Relaxed structures: Pt2PdSi4

In Pt2PdSi4, one Pt atom in 8 was replaced by Ag, Ir or Au. All runs used one cell of 28 atoms, in which the atoms and the lattice relaxed.

Ag substituting for Pt in Pt2PdSi4 (R-3m), 1 in 8, relaxed in r2SCAN:
{"group": "R3m", "cell": {"a": 7.73, "c": 26.046}, "sites": [["Ag", "3a", 0, 0, 0.1005], ["Pd", "3a", 0, 0, 0.0008], ["Pd", "9b", 0.0042, 0.5021, 0.0003], ["Pt", "3a", 0, 0, 0.898], ["Pt", "9b", 0.1678, 0.3357, 0.232], ["Pt", "9b", 0.168, 0.336, 0.4359], ["Si", "3a", 0, 0, 0.1973], ["Si", "3a", 0, 0, 0.3862], ["Si", "3a", 0, 0, 0.6164], ["Si", "3a", 0, 0, 0.8045], ["Si", "9b", 0.0018, 0.5009, 0.6145], ["Si", "9b", 0.0105, 0.5052, 0.3806], ["Si", "9b", 0.167, 0.3341, 0.5301], ["Si", "9b", 0.1705, 0.3409, 0.1387]]}

Ag substituting for Pt in Pt2PdSi4 (R-3m), 1 in 8, relaxed in PBEsol:
{"group": "R3m", "cell": {"a": 7.704, "c": 25.957}, "sites": [["Ag", "3a", 0, 0, 0.8994], ["Pd", "3a", 0, 0, 0.9992], ["Pd", "9b", 0.1696, 0.3391, 0.3332], ["Pt", "3a", 0, 0, 0.1017], ["Pt", "9b", 0.0025, 0.5012, 0.1012], ["Pt", "9b", 0.0031, 0.5015, 0.8979], ["Si", "3a", 0, 0, 0.1958], ["Si", "3a", 0, 0, 0.382], ["Si", "3a", 0, 0, 0.6149], ["Si", "3a", 0, 0, 0.8022], ["Si", "9b", 0.0007, 0.5003, 0.803], ["Si", "9b", 0.0072, 0.5036, 0.1952], ["Si", "9b", 0.1676, 0.3351, 0.7175], ["Si", "9b", 0.1713, 0.3427, 0.9536]]}

Ir substituting for Pt in Pt2PdSi4 (R-3m), 1 in 8, relaxed in r2SCAN:
{"group": "R3m", "cell": {"a": 7.688, "c": 26.007}, "sites": [["Ir", "3a", 0, 0, 0.898], ["Pd", "3a", 0, 0, 0.0006], ["Pd", "9b", 0.0017, 0.5009, 0.9998], ["Pt", "3a", 0, 0, 0.1025], ["Pt", "9b", 0.1671, 0.3342, 0.4355], ["Pt", "9b", 0.1675, 0.335, 0.231], ["Si", "3a", 0, 0, 0.1965], ["Si", "3a", 0, 0, 0.3841], ["Si", "3a", 0, 0, 0.6157], ["Si", "3a", 0, 0, 0.8055], ["Si", "9b", 0.0012, 0.5006, 0.3843], ["Si", "9b", 0.0049, 0.5024, 0.6147], ["Si", "9b", 0.167, 0.3341, 0.1373], ["Si", "9b", 0.1691, 0.3381, 0.5298]]}

Ir substituting for Pt in Pt2PdSi4 (R-3m), 1 in 8, relaxed in PBEsol:
{"group": "R3m", "cell": {"a": 7.662, "c": 25.934}, "sites": [["Ir", "3a", 0, 0, 0.1017], ["Pd", "3a", 0, 0, 0.9993], ["Pd", "9b", 0.168, 0.336, 0.3336], ["Pt", "3a", 0, 0, 0.8978], ["Pt", "9b", 0.0012, 0.5006, 0.8982], ["Pt", "9b", 0.002, 0.501, 0.102], ["Si", "3a", 0, 0, 0.1947], ["Si", "3a", 0, 0, 0.3829], ["Si", "3a", 0, 0, 0.6167], ["Si", "3a", 0, 0, 0.8032], ["Si", "9b", 0.0008, 0.5004, 0.1963], ["Si", "9b", 0.0047, 0.5024, 0.8033], ["Si", "9b", 0.1673, 0.3345, 0.9503], ["Si", "9b", 0.169, 0.338, 0.7174]]}

Au substituting for Pt in Pt2PdSi4 (R-3m), 1 in 8, relaxed in r2SCAN:
{"group": "R3m", "cell": {"a": 7.741, "c": 25.962}, "sites": [["Au", "3a", 0, 0, 0.102], ["Pd", "3a", 0, 0, 0.0005], ["Pd", "9b", 0.0032, 0.5016, 0], ["Pt", "3a", 0, 0, 0.8979], ["Pt", "9b", 0.1676, 0.3353, 0.2313], ["Pt", "9b", 0.1677, 0.3354, 0.4357], ["Si", "3a", 0, 0, 0.1992], ["Si", "3a", 0, 0, 0.3857], ["Si", "3a", 0, 0, 0.6154], ["Si", "3a", 0, 0, 0.804], ["Si", "9b", 0.0014, 0.5007, 0.6147], ["Si", "9b", 0.0083, 0.5041, 0.3823], ["Si", "9b", 0.1673, 0.3346, 0.5301], ["Si", "9b", 0.1705, 0.341, 0.1378]]}

Au substituting for Pt in Pt2PdSi4 (R-3m), 1 in 8, relaxed in PBEsol:
{"group": "R3m", "cell": {"a": 7.716, "c": 25.892}, "sites": [["Au", "3a", 0, 0, 0.8981], ["Pd", "3a", 0, 0, 0.9995], ["Pd", "9b", 0.1686, 0.3373, 0.3334], ["Pt", "3a", 0, 0, 0.1018], ["Pt", "9b", 0.0023, 0.5011, 0.1018], ["Pt", "9b", 0.0024, 0.5012, 0.898], ["Si", "3a", 0, 0, 0.1962], ["Si", "3a", 0, 0, 0.3833], ["Si", "3a", 0, 0, 0.6155], ["Si", "3a", 0, 0, 0.8005], ["Si", "9b", 0.0013, 0.5006, 0.803], ["Si", "9b", 0.0078, 0.5039, 0.1959], ["Si", "9b", 0.1674, 0.3347, 0.7174], ["Si", "9b", 0.1706, 0.3411, 0.9521]]}
